Monoclinic NaLiAu2F8 from first principles

NaLiAu2F8 was derived from LiAuF4 (C2/m) by replacing 50% of the Li by Na in an ordered pattern.

Method
The geometry is from r2SCAN (our DFT code, 500 eV cutoff) under symmetry constraints. Single-point runs followed with the hybrid HSE06 (VASP). Values from PBEsol (our DFT code) and the machine-learned potential SevenNet-l3i5 follow a separate relaxation.

Computing times, on virtual CPUs of a shared AMD EPYC server
Method | k-points | One run
r2SCAN (our DFT code) | 5×5×5 | 71 s on 1 CPU
PBEsol (our DFT code) | 5×5×5 | 38 s on 1 CPU
rSCAN (GPAW) | 5×5×5 | not given
TASK (VASP) | 5×5×5 | not given
PBE0 (VASP) | 3×3×3 | not given
HSE06 (VASP) | 3×3×3 | not given
SevenNet-l3i5 | n/a | under 1 s on 1 CPU
One run is the wall time to compute the 12-atom cell from scratch, at fixed geometry with those k-points, plus any analysis of its bands, orbitals and charges, which differs between methods.

Structure
data_NaLiAu2F8
_symmetry_space_group_name_H-M 'C2/m'
_symmetry_Int_Tables_number 12
_cell_length_a 9.276
_cell_length_b 6.489
_cell_length_c 7.165
_cell_angle_alpha 90
_cell_angle_beta 128.19
_cell_angle_gamma 90
loop_
_atom_site_label
_atom_site_fract_x
_atom_site_fract_y
_atom_site_fract_z
Na1 0 0 0
Li1 0 0.5 0.5
F1 0.2499 0.2018 0.273
F2 0.0507 0 0.7358
F3 0.5305 0 0.259
Au1 0.2559 0 0.7314

Na has 6 F at 2.21 to 2.30 Å; Li has 6 F at 1.91 to 2.25 Å; Au has 4 F at 1.92 to 1.94 Å.

Properties
Band gap (eV): r2SCAN gives 2.69, HSE06 gives 4.25, PBEsol gives 2.18
Formation energy (eV/atom): r2SCAN gives −1.887, PBEsol gives −1.709, SevenNet-l3i5 gives −1.743
Volume per atom (Å³): r2SCAN gives 14.12, PBEsol gives 14.45, SevenNet-l3i5 gives 15.12
Bulk modulus (GPa): PBEsol gives 28
Long-wavelength refractive index: r2SCAN gives 1.56, PBEsol gives 1.58
Shear modulus (GPa): PBEsol gives 9
Debye temperature from elasticity (K): PBEsol gives 179

In r2SCAN the gap is nearly direct in this ordered cell; the valence edge is mainly F p and Au d; the conduction edge is mainly Au d and F p.

Stability
At 0 K, r2SCAN finds a vibration that is very soft or unstable.